Relaxed structures: YBa2Cu3O7

The amount of In in YBa2Cu3O7 was varied, by putting it in place of one Cu atom (5-fold site) in cells of 52 and 26 atoms. In each cell the atoms and the lattice relaxed.

In substituting for Cu (5-fold site) in YBa2Cu3O7 (Pmmm), 8.33% In, relaxed in r2SCAN:
{"group": "Fmm2", "cell": {"a": 7.813, "b": 15.329, "c": 23.398}, "sites": [["Ba", "16e", 0.2406, 0.1292, 0.0882], ["Ba", "16e", 0.249, 0.1245, 0.9088], ["Cu", "4a", 0, 0, 0.1796], ["Cu", "4a", 0, 0, 0.3223], ["Cu", "4a", 0, 0, 0.499], ["Cu", "4a", 0, 0, 0.8225], ["Cu", "4a", 0, 0, 0.999], ["Cu", "8c", 0, 0.2485, 0.4979], ["Cu", "8c", 0, 0.2489, 0.1803], ["Cu", "8c", 0, 0.2496, 0.8237], ["In", "4a", 0, 0, 0.668], ["O", "4a", 0, 0, 0.0782], ["O", "4a", 0, 0, 0.4207], ["O", "4a", 0, 0, 0.5803], ["O", "4a", 0, 0, 0.9201], ["O", "8b", 0.25, 0.25, 0.1892], ["O", "8b", 0.25, 0.25, 0.3119], ["O", "8b", 0.25, 0.25, 0.4993], ["O", "8c", 0, 0.1247, 0.812], ["O", "8c", 0, 0.1249, 0.3115], ["O", "8c", 0, 0.1266, 0.189], ["O", "8c", 0, 0.129, 0.6931], ["O", "8c", 0, 0.2469, 0.5774], ["O", "8c", 0, 0.2495, 0.419], ["O", "8d", 0.24, 0, 0.191], ["O", "8d", 0.2494, 0, 0.0005], ["O", "8d", 0.25, 0, 0.8116], ["Y", "16e", 0.2468, 0.1269, 0.2519]]}

In substituting for Cu (5-fold site) in YBa2Cu3O7 (Pmmm), 8.33% In, relaxed in PBEsol:
{"group": "Fmm2", "cell": {"a": 7.791, "b": 15.21, "c": 23.171}, "sites": [["Ba", "16e", 0.2407, 0.1291, 0.0878], ["Ba", "16e", 0.2489, 0.1247, 0.9089], ["Cu", "4a", 0, 0, 0.1783], ["Cu", "4a", 0, 0, 0.3242], ["Cu", "4a", 0, 0, 0.498], ["Cu", "4a", 0, 0, 0.824], ["Cu", "4a", 0, 0, 0.9986], ["Cu", "8c", 0, 0.2485, 0.4981], ["Cu", "8c", 0, 0.2489, 0.1788], ["Cu", "8c", 0, 0.2495, 0.825], ["In", "4a", 0, 0, 0.6677], ["O", "4a", 0, 0, 0.0787], ["O", "4a", 0, 0, 0.4189], ["O", "4a", 0, 0, 0.5795], ["O", "4a", 0, 0, 0.9188], ["O", "8b", 0.25, 0.25, 0.1887], ["O", "8b", 0.25, 0.25, 0.3126], ["O", "8b", 0.25, 0.25, 0.4998], ["O", "8c", 0, 0.1248, 0.812], ["O", "8c", 0, 0.1251, 0.3115], ["O", "8c", 0, 0.1263, 0.189], ["O", "8c", 0, 0.1294, 0.6936], ["O", "8c", 0, 0.247, 0.5785], ["O", "8c", 0, 0.2495, 0.4184], ["O", "8d", 0.2395, 0, 0.1909], ["O", "8d", 0.2491, 0, 0.0004], ["O", "8d", 0.2498, 0, 0.8122], ["Y", "16e", 0.2463, 0.127, 0.2519]]}

In substituting for Cu (5-fold site) in YBa2Cu3O7 (Pmmm), 16.7% In, relaxed in r2SCAN:
26
Lattice="3.9395 -3.8546 0 -3.9395 -3.8546 0 0 -3.8546 -11.757" pbc="T T T"
O 0 -7.709 -9.861
O 0 -3.855 -9.937
Ba -1.97 -5.782 -9.782
Ba 1.97 -5.782 -9.782
In 0 -7.709 -7.776
Cu 0 -3.855 -7.489
O -2.033 -7.709 -7.26
O 2.033 -7.709 -7.26
O 0 -9.697 -7.234
O 0 -5.721 -7.234
Y -1.97 -5.782 -5.777
Y 1.97 -5.782 -5.777
O 0 -5.784 -4.427
O -1.972 -3.855 -4.418
O 1.972 -3.855 -4.418
O 0 -1.926 -4.427
Cu 0 -3.855 -4.155
Cu 0 -7.709 -4.15
Ba -1.97 -5.782 -2.145
Ba 1.97 -5.782 -2.145
O 0 -7.709 -1.891
O 0 -3.855 -1.885
Cu 0 -7.709 -0.04
O -1.971 -3.855 -0.003
Cu 0 -3.855 -0.05
O 1.971 -3.855 -0.003

In substituting for Cu (5-fold site) in YBa2Cu3O7 (Pmmm), 16.7% In, relaxed in PBEsol:
26
Lattice="3.9223 -3.827 0 -3.9223 -3.827 0 0 -3.827 -11.6737" pbc="T T T"
O 0 -3.827 -9.861
O 0 -7.654 -9.81
Ba -1.961 -5.741 -9.73
Ba 1.961 -5.741 -9.73
In 0 -7.654 -7.732
Cu 0 -3.827 -7.445
O 0 -9.63 -7.166
O -2.029 -7.654 -7.204
O 2.029 -7.654 -7.204
O 0 -5.678 -7.166
Y -1.961 -5.741 -5.731
Y 1.961 -5.741 -5.731
O 0 -5.742 -4.386
O -1.965 -3.827 -4.374
O 1.965 -3.827 -4.374
O 0 -1.912 -4.386
Cu 0 -7.654 -4.093
Cu 0 -3.827 -4.093
Ba -1.961 -5.741 -2.133
Ba 1.961 -5.741 -2.133
O 0 -7.654 -1.897
O 0 -3.827 -1.9
Cu 0 -3.827 -0.066
Cu 0 -7.654 -0.049
O -1.964 -3.827 -0.007
O 1.964 -3.827 -0.007
